Relaxed structures: YAgSSe

In YAgSSe, a fraction x of the Se atoms was replaced by Te. Every composition used one cell of 8 atoms with 2 of these sites, and the atoms and the lattice relaxed.

YAgSSe (P21), relaxed in r2SCAN (VASP):
{"group": "P2_1", "cell": {"a": 4.185, "b": 6.661, "c": 6.663, "beta": 91.05}, "sites": [["Ag", "2a", 0.0008, 0.0011, 0.2522], ["S", "2a", 0.2614, 0.7955, 0.5489], ["Se", "2a", 0.2781, 0.1978, 0.95], ["Y", "2a", 0.2265, 0.4933, 0.2646]]}

YAgSSe (P21), relaxed in MS0 (VASP):
{"group": "P2_1", "cell": {"a": 4.248, "b": 6.627, "c": 6.631, "beta": 91.07}, "sites": [["Ag", "2a", 0, 0.0008, 0.2474], ["S", "2a", 0.2588, 0.7968, 0.5495], ["Se", "2a", 0.276, 0.1974, 0.9491], ["Y", "2a", 0.2251, 0.4927, 0.2657]]}

YAgSSe (P21), relaxed in LDA (SIESTA):
{"group": "P2_1", "cell": {"a": 4.12, "b": 6.481, "c": 6.478, "beta": 91.22}, "sites": [["Ag", "2a", 0.0027, 0.0008, 0.2548], ["S", "2a", 0.2801, 0.7932, 0.5478], ["Se", "2a", 0.2981, 0.2004, 0.9527], ["Y", "2a", 0.2029, 0.4933, 0.2644]]}

Y2Ag2S2TeSe (P1), relaxed in PBEsol (VASP):
8
Lattice="4.2563 -0.0362 -0.0282 -0.057 6.6261 0.1417 -0.178 0.1428 6.621" pbc="T T T"
Se 3.013 4.596 0.415
Ag 4.15 0.019 1.635
Y 0.837 3.355 1.901
S 3.024 1.987 2.992
S 0.977 5.333 3.734
Y 3.184 6.568 4.9
Ag 4.001 3.395 4.998
Te 1.157 1.476 6.33

Y2Ag2S2TeSe (P1), relaxed in MS0 (VASP):
8
Lattice="4.3209 -0.0335 -0.021 -0.0524 6.7334 0.1495 -0.1684 0.1503 6.7391" pbc="T T T"
Se 3.111 4.668 0.454
Ag 4.198 0.047 1.616
Y 0.912 3.397 1.942
S 3.122 2.038 3.06
S 0.953 5.429 3.801
Y 3.187 6.669 4.986
Ag 4.117 3.465 5.162
Te 1.124 1.488 6.425

Y2Ag2S2TeSe (P1), relaxed in LDA (SIESTA):
8
Lattice="4.2019 -0.0356 -0.0277 -0.0558 6.5801 0.142 -0.1753 0.1431 6.5736" pbc="T T T"
Se 2.945 4.575 0.413
Ag 4.102 0.019 1.644
Y 0.8 3.33 1.885
S 2.951 1.964 2.974
S 1.006 5.288 3.705
Ag 3.933 3.373 4.941
Y 3.178 6.525 4.872
Te 1.171 1.478 6.287

YAgSTe (P21), relaxed in PBEsol (VASP):
{"group": "P2_1", "cell": {"a": 4.356, "b": 6.725, "c": 6.7, "beta": 92.19}, "sites": [["Ag", "2a", 0.005, 0.0091, 0.2499], ["S", "2a", 0.2613, 0.7929, 0.5491], ["Te", "2a", 0.2999, 0.2019, 0.9453], ["Y", "2a", 0.216, 0.4837, 0.2926]]}
